Relaxed structures: NbMoSe4

In NbMoSe4, every Nb atom was replaced by Sn or Ta. Each began in the structure of NbMoSe4, and the atoms and the lattice relaxed within its symmetry.

NbMoSe4 (P-6m2), relaxed in PBE+D3(BJ) (VASP):
{"group": "P-6m2", "cell": {"a": 3.349, "c": 12.594}, "sites": [["Mo", "1c", "1/3", "2/3", 0], ["Nb", "1f", "2/3", "1/3", 0.5], ["Se", "2h", "1/3", "2/3", 0.3643], ["Se", "2i", "2/3", "1/3", 0.1309]]}

NbMoSe4 (P-6m2), relaxed in optB88-vdW (CP2K):
{"group": "P-6m2", "cell": {"a": 3.429, "c": 13.176}, "sites": [["Mo", "1c", "1/3", "2/3", 0], ["Nb", "1f", "2/3", "1/3", 0.5], ["Se", "2h", "1/3", "2/3", 0.3698], ["Se", "2i", "2/3", "1/3", 0.1259]]}

TaMoSe4 (P-6m2), relaxed in optB88-vdW (CP2K):
{"group": "P-6m2", "cell": {"a": 3.422, "c": 13.21}, "sites": [["Mo", "1c", "1/3", "2/3", 0], ["Se", "2h", "1/3", "2/3", 0.3712], ["Se", "2i", "2/3", "1/3", 0.1258], ["Ta", "1f", "2/3", "1/3", 0.5]]}
